Crystal record: NaSrGeNbO6 (F-43m)

NaSrGeNbO6 was modelled from NaSrSnNbO6 (F-43m) by replacing Sn by Ge.

The geometry is from HSE06 (VASP, 520 eV cutoff) under symmetry constraints. Single-point runs followed with RPA@r2SCAN (VASP). Values from r2SCAN (VASP) and the machine-learned potential MACE-MPA-0 follow a separate relaxation.

Computing times, on virtual CPUs of a shared Intel Xeon server
Method | k-points | One run
HSE06 (VASP) | 3×3×3 | 7.8 min on 6 CPUs
r2SCAN (VASP) | 5×5×5 | 2.3 min on 1 CPU
mBJ (VASP) | 5×5×5 | 6.3 min on 1 CPU
DD-PBE0 (VASP) | 3×3×3 | 4.4 min on 6 CPUs
RPA@r2SCAN (VASP) | n/a | 85 min on 16 CPUs
HSE06+BSE (VASP) | 5×5×5 | 13 min on 16 CPUs
MACE-MPA-0 | n/a | under 1 s on 1 CPU
One run is the wall time to compute the 10-atom cell from scratch, at fixed geometry with those k-points, plus any analysis of its bands, orbitals and charges, which differs between methods. One run of DD-PBE0 (VASP) leaves out the run for its permittivity. Semilocal runs correct the energies, forces and stresses of HSE06 (VASP) for a coarse k-mesh, and a single run's time leaves them out. The time of a method with +BSE in its name includes its semilocal bands and screening, but not the run whose gap it borrows. The RPA's time for a cell covers about twenty starts of its program, on the primitive cell and several k-meshes, which count as one run.

The RPA's numerical error is about 5 meV per atom in a crystal with a clear gap and 15 in one without, or at times three times that, so it doesn't resolve smaller differences. The HSE06 k-mesh is coarse, which can put its gap about 0.05 eV off.

The crystal is cubic (F-43m). Its primitive cell in extended XYZ format, in Å:
10
Lattice="0 3.8505 3.8505 3.8505 0 3.8505 3.8505 3.8505 0" pbc="T T T"
O 7.663 5.776 5.776
O 5.776 5.776 3.889
O 3.889 5.776 5.776
O 5.776 5.776 7.663
O 5.776 7.663 5.776
O 5.776 3.889 5.776
Na 0 0 0
Sr 3.85 3.85 3.85
Nb 1.925 1.925 1.925
Ge 5.776 5.776 5.776

Nb has 6 O at 1.96 Å; Ge has 6 O at 1.89 Å.

At 0 K, PBEsol in the program VASP finds it unstable, with imaginary vibration at the zone centre (down to 74i cm⁻¹).

Property | Method and value
Band gap (eV) | HSE06 gives 4.67, r2SCAN gives 3.50
Formation energy (eV/atom) | HSE06 gives −2.496, r2SCAN gives −2.656, RPA@r2SCAN gives −2.599, MACE-MPA-0 gives −2.480
Volume per atom (Å³) | HSE06 gives 11.42, r2SCAN gives 11.53, MACE-MPA-0 gives 11.99
Bulk modulus (GPa) | MACE-MPA-0 gives 173
Harmonic-mean electron mass (m_e) | r2SCAN gives 1.166
Shear modulus (GPa) | MACE-MPA-0 gives 108

In HSE06 the gap is direct; the valence edge is mainly O p; the conduction edge is mainly Nb d. Excitons were added by the Bethe-Salpeter equation (HSE06+BSE, in VASP), on r2SCAN bands moved rigidly to the gap of HSE06. In tests, such excitons' binding energies lay 10 to 90% above those of published calculations. The ions are held still. In a polar crystal their screening weakens the real binding, at times severalfold if it is well under 1 eV. The equation's k-mesh and limited bands can put its refractive index 5% off, or 10% near the absorption edge. HSE06's gap is often 1 to 3 eV too narrow in a wide-gap crystal, and about 1 eV in a thin film, which puts the excitons too low by as much, and an index up to 15% too high. In HSE06+BSE, the lowest direct exciton's binding energy is 0.96 eV and the mean refractive index at 589 nm is 2.15. The binding energy counts from the smallest direct gap, and that exciton is dark or weak.